Relaxed structures: PtPdTe4

One point defect at a time was put into PtPdTe4: Pd vacancy; Te vacancy (next to 1 Pd, 2 Pt and 1 Te); Pt vacancy. The perfect cell has 24 atoms. Its lattice was held, and the atoms relaxed.

PtPdTe4 (P21/c), relaxed in r2SCAN+rVV10:
{"group": "P2_1/c", "cell": {"a": 6.647, "b": 6.636, "c": 6.606, "beta": 90.79}, "sites": [["Pd", "2a", 0, 0, 0], ["Pt", "2d", 0.5, 0, 0.5], ["Te", "4e", 0.1325, 0.1307, 0.3707], ["Te", "4e", 0.3674, 0.6346, 0.3644]]}

PtPdTe4 (P21/c), relaxed in rVV10:
{"group": "P2_1/c", "cell": {"a": 6.791, "b": 6.774, "c": 6.759, "beta": 90.94}, "sites": [["Pd", "2a", 0, 0, 0], ["Pt", "2d", 0.5, 0, 0.5], ["Te", "4e", 0.132, 0.1307, 0.3706], ["Te", "4e", 0.3679, 0.6338, 0.3649]]}

A neutral Pd vacancy in PtPdTe4 (P21/c), 24-atom cell, relaxed in r2SCAN+rVV10:
23
Lattice="6.6014 0 -6.5601 -0.0451 -6.6356 -6.6062 -0.0451 6.6356 -6.6062" pbc="T T T"
Te 5.692 -0.835 -17.294
Te 4.143 0.929 -14.11
Te 5.712 -2.497 -13.994
Te 5.691 4.183 -14.041
Te 2.366 -0.883 -12.303
Te 4.134 -4.199 -10.782
Te 5.69 -0.877 -10.698
Te 4.092 2.465 -10.733
Pt 3.256 0 -9.886
Te 0.821 0.877 -9.074
Te 2.419 -2.465 -9.039
Te 2.377 4.199 -8.991
Te 4.145 0.883 -7.469
Pt 3.278 -3.318 -6.583
Pd -0.045 0 -6.606
Pt 3.278 3.318 -6.583
Te 0.8 2.497 -5.778
Te 0.821 -4.183 -5.731
Te 2.368 -0.929 -5.663
Pt 3.301 0 -3.28
Pd -0.023 3.318 -3.303
Te 0.819 0.835 -2.478
Pd 0 0 0

A neutral Pd vacancy in PtPdTe4 (P21/c), 24-atom cell, relaxed in rVV10:
23
Lattice="6.7353 0 -6.7027 -0.0553 -6.7739 -6.7591 -0.0553 6.7739 -6.7591" pbc="T T T"
Te 5.793 -0.849 -17.684
Te 4.21 0.941 -14.426
Te 5.793 4.277 -14.373
Te 5.821 -2.546 -14.309
Te 2.406 -0.893 -12.591
Te 4.219 -4.284 -11.034
Te 4.163 2.524 -10.973
Te 5.791 -0.913 -10.938
Pt 3.312 0 -10.11
Te 0.834 0.913 -9.283
Te 2.462 -2.524 -9.247
Te 2.405 4.284 -9.187
Te 4.219 0.893 -7.629
Pd -0.055 0 -6.759
Pt 3.34 -3.387 -6.731
Pt 3.34 3.387 -6.731
Te 0.804 2.546 -5.912
Te 0.832 -4.277 -5.847
Te 2.415 -0.941 -5.795
Pt 3.368 0 -3.351
Pd -0.028 3.387 -3.38
Te 0.832 0.849 -2.537
Pd 0 0 0

A neutral Te vacancy (next to 1 Pd, 2 Pt and 1 Te) in PtPdTe4 (P21/c), 24-atom cell, relaxed in r2SCAN+rVV10:
23
Lattice="6.6014 0 -6.5601 -0.0451 -6.6356 -6.6062 -0.0451 6.6356 -6.6062" pbc="T T T"
Te 5.564 -0.844 -17.381
Pt 3.265 0.04 -16.383
Te 5.711 -2.461 -14.036
Te 4.045 0.791 -13.972
Te 5.667 4.155 -13.982
Pt 3.255 -3.294 -13.229
Pd 6.476 0.025 -13.199
Pt 3.263 3.214 -13.241
Te 2.363 -0.896 -12.296
Te 4.097 -4.223 -10.775
Te 4.098 2.492 -10.775
Te 5.773 -0.81 -10.728
Pt 3.304 0.023 -9.907
Te 2.447 4.238 -9.107
Te 0.825 0.836 -9.044
Te 2.387 -2.362 -8.881
Te 3.975 0.758 -7.331
Te 0.88 -4.106 -5.779
Te 0.876 2.393 -5.771
Pd -0.017 -3.306 -3.306
Pd -0.015 3.325 -3.325
Te 0.88 0.856 -2.515
Pd 0.007 0.044 -0.052

A neutral Te vacancy (next to 1 Pd, 2 Pt and 1 Te) in PtPdTe4 (P21/c), 24-atom cell, relaxed in rVV10:
23
Lattice="6.7353 0 -6.7027 -0.0553 -6.7739 -6.7591 -0.0553 6.7739 -6.7591" pbc="T T T"
Te 5.667 -0.843 -17.768
Pt 3.313 0.055 -16.757
Te 5.817 -2.516 -14.349
Te 4.107 0.8 -14.273
Te 5.792 4.237 -14.295
Pd 6.609 0.025 -13.51
Pt 3.325 3.295 -13.542
Te 2.394 -0.92 -12.576
Te 4.152 -4.286 -10.996
Te 5.901 -0.829 -10.973
Te 4.169 2.551 -11.017
Pt 3.371 0.019 -10.129
Te 0.824 0.846 -9.274
Te 2.492 4.327 -9.318
Te 2.445 -2.425 -9.094
Te 4.022 0.744 -7.473
Pd 6.725 0.047 -6.751
Pt 3.365 3.392 -6.768
Te 0.886 -4.178 -5.924
Te 0.877 2.449 -5.915
Pd -0.015 -3.374 -3.392
Pd -0.022 3.393 -3.405
Te 0.884 0.871 -2.567

A neutral Pt vacancy in PtPdTe4 (P21/c), 24-atom cell, relaxed in r2SCAN+rVV10:
23
Lattice="6.6014 0 -6.5601 -0.0451 -6.6356 -6.6062 -0.0451 6.6356 -6.6062" pbc="T T T"
Te 5.609 -0.9 -17.373
Te 4.108 0.877 -14.056
Te 5.705 -2.5 -13.966
Te 5.676 4.154 -14.024
Te 2.425 -0.853 -12.352
Te 4.108 2.419 -10.77
Te 4.077 -4.146 -10.73
Te 5.704 -0.859 -10.705
Pt 3.256 0 -9.886
Te 0.807 0.859 -9.067
Te 2.403 -2.419 -9.002
Te 2.434 4.146 -9.042
Te 4.086 0.853 -7.42
Pd -0.045 0 -6.606
Pt 3.278 3.318 -6.583
Te 0.806 2.5 -5.806
Te 0.835 -4.154 -5.748
Te 2.403 -0.877 -5.716
Pd -0.023 -3.318 -3.303
Pt 3.301 0 -3.28
Pd -0.023 3.318 -3.303
Te 0.902 0.9 -2.4
Pd 0 0 0

A neutral Pt vacancy in PtPdTe4 (P21/c), 24-atom cell, relaxed in rVV10:
23
Lattice="6.7353 0 -6.7027 -0.0553 -6.7739 -6.7591 -0.0553 6.7739 -6.7591" pbc="T T T"
Te 5.713 -0.916 -17.764
Te 4.188 0.917 -14.377
Te 5.761 4.234 -14.35
Te 5.812 -2.552 -14.287
Te 2.458 -0.865 -12.638
Te 4.148 -4.234 -10.973
Te 4.176 2.462 -11.03
Te 5.82 -0.871 -10.941
Pt 3.312 0 -10.11
Te 0.804 0.871 -9.28
Te 2.449 -2.462 -9.191
Te 2.477 4.234 -9.248
Te 4.166 0.865 -7.583
Pd -0.055 0 -6.759
Pt 3.34 3.387 -6.731
Te 0.864 -4.234 -5.87
Te 0.812 2.552 -5.934
Te 2.437 -0.917 -5.844
Pd -0.028 -3.387 -3.38
Pt 3.368 0 -3.351
Pd -0.028 3.387 -3.38
Te 0.911 0.916 -2.457
Pd 0 0 0
